NiAu5 (P2/m)

NiAu5 was built from PdAu5 (Cmmm) by replacing Pd by Cu, then replacing Cu by Ni.

Structure relaxed by PBEsol in the program GPAW. Relaxed separately: the machine-learned potential MACE-MPA-0.

Computing times, on virtual CPUs of a shared Intel Xeon server
Method | k-points | One run
PBEsol (GPAW) | 10×9×6 | 2.3 min on 8 CPUs
r2SCAN (GPAW) | 10×9×6 | 3.9 min on 8 CPUs
MACE-MPA-0 | n/a | under 1 s on 1 CPU
One run is the wall time to compute the 6-atom cell from scratch, at fixed geometry with those k-points, plus any analysis of its bands, orbitals and charges, which differs between methods.

The relaxed crystal lies within 0.1 Å of the higher symmetry Cmmm. In a test of crystals so near a higher symmetry, about one in twenty had stopped over 1 meV per atom short of its minimum. The properties listed below are for a state with no moment on Ni. The density of states is a broadened average over interpolated bands, and can be 20% or more from the value at the Fermi level itself.

The crystal is monoclinic (P2/m). Its primitive cell in JSON:
{"lattice_angstrom": [[4.0331, -0.0155, 0.0], [0.0, 0.0, -4.0353], [-2.0397, 5.9813, 0.0]], "species": ["Ni", "Au", "Au", "Au", "Au", "Au"], "fractional": [[0.0, 0.0, 0.0], [0.5, 0.5, 0.0], [0.3383, 0.0, 0.6769], [0.6617, 0.0, 0.3231], [0.1624, 0.5, 0.3234], [0.8376, 0.5, 0.6766]]}

Formation energy (eV/atom): PBEsol gives 0.058, MACE-MPA-0 gives 0.059
Volume per atom (Å³): PBEsol gives 16.20, MACE-MPA-0 gives 16.91
Bulk modulus (GPa): MACE-MPA-0 gives 141
Density of states at E_F (states/eV per atom): PBEsol gives 0.48

It has no band gap in PBEsol, and the states at the Fermi level are mainly Ni d and Au d.

At 0 K, MACE-MPA-0 finds no imaginary vibration in a supercell of 48 atoms. In PBEsol it is unstable against its elements.